Relaxed structures: CrIr5

In CrIr5, every Cr atom was replaced by V, Mn or Mo. Each began in the structure of CrIr5, and the atoms and the lattice relaxed within its symmetry.

MnIr5 (Cmmm), spin-polarized, relaxed in r2SCAN:
{"group": "Cmmm", "cell": {"a": 3.827, "b": 11.505, "c": 3.825}, "sites": [["Ir", "2c", 0, 0.5, 0.5], ["Ir", "4i", 0, 0.3332, 0], ["Ir", "4j", 0, 0.1667, 0.5], ["Mn", "2a", 0, 0, 0]]}

MoIr5 (Cmmm), held on the lattice of CrIr5, relaxed in r2SCAN:
{"group": "Cmmm", "cell": {"a": 3.816, "b": 11.464, "c": 3.821}, "sites": [["Ir", "2c", 0, 0.5, 0.5], ["Ir", "4i", 0, 0.339, 0], ["Ir", "4j", 0, 0.1661, 0.5], ["Mo", "2a", 0, 0, 0]]}

MoIr5 (Cmmm), held on the lattice of CrIr5, relaxed in PBEsol:
{"group": "Cmmm", "cell": {"a": 3.791, "b": 11.356, "c": 3.799}, "sites": [["Ir", "2c", 0, 0.5, 0.5], ["Ir", "4i", 0, 0.3384, 0], ["Ir", "4j", 0, 0.1661, 0.5], ["Mo", "2a", 0, 0, 0]]}
